Relaxed structures: K2MnCl6

In K2MnCl6, one Cl atom in 24 was replaced by F, S or Se. All runs used one cell of 36 atoms, in which the atoms and the lattice relaxed.

K2MnCl6 (Fm-3m), spin-polarized, relaxed in r2SCAN (VASP):
{"group": "Fm-3m", "cell": {"a": 9.674}, "sites": [["Cl", "24e", 0, 0, 0.2354], ["K", "8c", 0.25, 0.25, 0.25], ["Mn", "4a", 0, 0, 0]]}

F substituting for Cl in K2MnCl6 (Fm-3m), 1 in 24, spin-polarized, relaxed in r2SCAN (VASP):
{"group": "P4mm", "cell": {"a": 9.662, "c": 9.606}, "sites": [["Cl", "1a", 0, 0, 0.2363], ["Cl", "1a", 0, 0, 0.763], ["Cl", "1b", 0.5, 0.5, 0.7707], ["Cl", "2c", 0, 0.5, 0.2631], ["Cl", "2c", 0, 0.5, 0.736], ["Cl", "4e", 0, 0.2356, 0.9998], ["Cl", "4e", 0, 0.2647, 0.4997], ["Cl", "4f", 0.2364, 0.5, 0.4981], ["Cl", "4f", 0.2644, 0.5, 0.0078], ["F", "1b", 0.5, 0.5, 0.1963], ["K", "4d", 0.2504, 0.2504, 0.752], ["K", "4d", 0.2521, 0.2521, 0.2501], ["Mn", "1a", 0, 0, 0.9998], ["Mn", "1b", 0.5, 0.5, 0.0073], ["Mn", "2c", 0, 0.5, 0.4992]]}

F substituting for Cl in K2MnCl6 (Fm-3m), 1 in 24, spin-polarized, relaxed in PBEsol (Quantum ESPRESSO):
{"group": "P4mm", "cell": {"a": 9.564, "c": 9.506}, "sites": [["Cl", "1a", 0, 0, 0.237], ["Cl", "1a", 0, 0, 0.7628], ["Cl", "1b", 0.5, 0.5, 0.7705], ["Cl", "2c", 0, 0.5, 0.2624], ["Cl", "2c", 0, 0.5, 0.7362], ["Cl", "4e", 0, 0.2359, 0], ["Cl", "4e", 0, 0.2643, 0.4996], ["Cl", "4f", 0.2366, 0.5, 0.4982], ["Cl", "4f", 0.2639, 0.5, 0.0075], ["F", "1b", 0.5, 0.5, 0.1976], ["K", "4d", 0.2506, 0.2506, 0.7519], ["K", "4d", 0.2517, 0.2517, 0.2501], ["Mn", "1a", 0, 0, 0.0001], ["Mn", "1b", 0.5, 0.5, 0.0076], ["Mn", "2c", 0, 0.5, 0.499]]}

S substituting for Cl in K2MnCl6 (Fm-3m), 1 in 24, spin-polarized, relaxed in r2SCAN (VASP):
{"group": "P4mm", "cell": {"a": 9.694, "c": 9.638}, "sites": [["Cl", "1a", 0, 0, 0.2335], ["Cl", "1a", 0, 0, 0.7613], ["Cl", "1b", 0.5, 0.5, 0.7602], ["Cl", "2c", 0, 0.5, 0.264], ["Cl", "2c", 0, 0.5, 0.7361], ["Cl", "4e", 0, 0.2348, 0.9972], ["Cl", "4e", 0, 0.2651, 0.5005], ["Cl", "4f", 0.2349, 0.5, 0.4985], ["Cl", "4f", 0.2651, 0.5, 0.0067], ["K", "4d", 0.2452, 0.2452, 0.2503], ["K", "4d", 0.2532, 0.2532, 0.7496], ["Mn", "1a", 0, 0, 0.9961], ["Mn", "1b", 0.5, 0.5, 0.0021], ["Mn", "2c", 0, 0.5, 0.4998], ["S", "1b", 0.5, 0.5, 0.2357]]}

S substituting for Cl in K2MnCl6 (Fm-3m), 1 in 24, spin-polarized, relaxed in PBEsol (Quantum ESPRESSO):
{"group": "P4mm", "cell": {"a": 9.642, "c": 9.381}, "sites": [["Cl", "1a", 0, 0, 0.2346], ["Cl", "1a", 0, 0, 0.7549], ["Cl", "1b", 0.5, 0.5, 0.7726], ["Cl", "2c", 0, 0.5, 0.2567], ["Cl", "2c", 0, 0.5, 0.7356], ["Cl", "4e", 0, 0.2342, 0.9944], ["Cl", "4e", 0, 0.2659, 0.4976], ["Cl", "4f", 0.2355, 0.5, 0.4927], ["Cl", "4f", 0.2645, 0.5, 0.0145], ["K", "4d", 0.2425, 0.2425, 0.2479], ["K", "4d", 0.2566, 0.2566, 0.7514], ["Mn", "1a", 0, 0, 0.9929], ["Mn", "1b", 0.5, 0.5, 0.0247], ["Mn", "2c", 0, 0.5, 0.4952], ["S", "1b", 0.5, 0.5, 0.2509]]}

Se substituting for Cl in K2MnCl6 (Fm-3m), 1 in 24, spin-polarized, relaxed in r2SCAN (VASP):
{"group": "P4mm", "cell": {"a": 9.732, "c": 9.614}, "sites": [["Cl", "1a", 0, 0, 0.2354], ["Cl", "1a", 0, 0, 0.7604], ["Cl", "1b", 0.5, 0.5, 0.7574], ["Cl", "2c", 0, 0.5, 0.2631], ["Cl", "2c", 0, 0.5, 0.7364], ["Cl", "4e", 0, 0.2342, 0.9972], ["Cl", "4e", 0, 0.2648, 0.5002], ["Cl", "4f", 0.2344, 0.5, 0.4983], ["Cl", "4f", 0.2663, 0.5, 0.0068], ["K", "4d", 0.2404, 0.2404, 0.2501], ["K", "4d", 0.2528, 0.2528, 0.748], ["Mn", "1a", 0, 0, 0.9965], ["Mn", "1b", 0.5, 0.5, 0.9997], ["Mn", "2c", 0, 0.5, 0.4998], ["Se", "1b", 0.5, 0.5, 0.2498]]}

Se substituting for Cl in K2MnCl6 (Fm-3m), 1 in 24, spin-polarized, relaxed in PBEsol (Quantum ESPRESSO):
{"group": "P4mm", "cell": {"a": 9.74, "c": 9.243}, "sites": [["Cl", "1a", 0, 0, 0.2346], ["Cl", "1a", 0, 0, 0.7484], ["Cl", "1b", 0.5, 0.5, 0.7739], ["Cl", "2c", 0, 0.5, 0.2513], ["Cl", "2c", 0, 0.5, 0.7367], ["Cl", "4e", 0, 0.2321, 0.991], ["Cl", "4e", 0, 0.2677, 0.4968], ["Cl", "4f", 0.2354, 0.5, 0.4875], ["Cl", "4f", 0.2676, 0.5, 0.0229], ["K", "4d", 0.2382, 0.2382, 0.2477], ["K", "4d", 0.2579, 0.2579, 0.7494], ["Mn", "1a", 0, 0, 0.9889], ["Mn", "1b", 0.5, 0.5, 0.0294], ["Mn", "2c", 0, 0.5, 0.4931], ["Se", "1b", 0.5, 0.5, 0.2816]]}
